Relaxed structures: GdNiAl4Ge2

In GdNiAl4Ge2, every Al atom was replaced by Mg, Ga, In or Sn. Each began in the structure of GdNiAl4Ge2, and the atoms and the lattice relaxed within its symmetry.

GdNiMg4Ge2 (R-3m), held on the lattice of GdNiAl4Ge2, spin-polarized, relaxed in PBEsol (VASP):
{"group": "R-3m", "cell": {"a": 4.066, "c": 30.727}, "sites": [["Gd", "3a", 0, 0, 0], ["Ge", "6c", 0, 0, 0.283], ["Mg", "6c", 0, 0, 0.1949], ["Mg", "6c", 0, 0, 0.4157], ["Ni", "3b", 0, 0, 0.5]]}
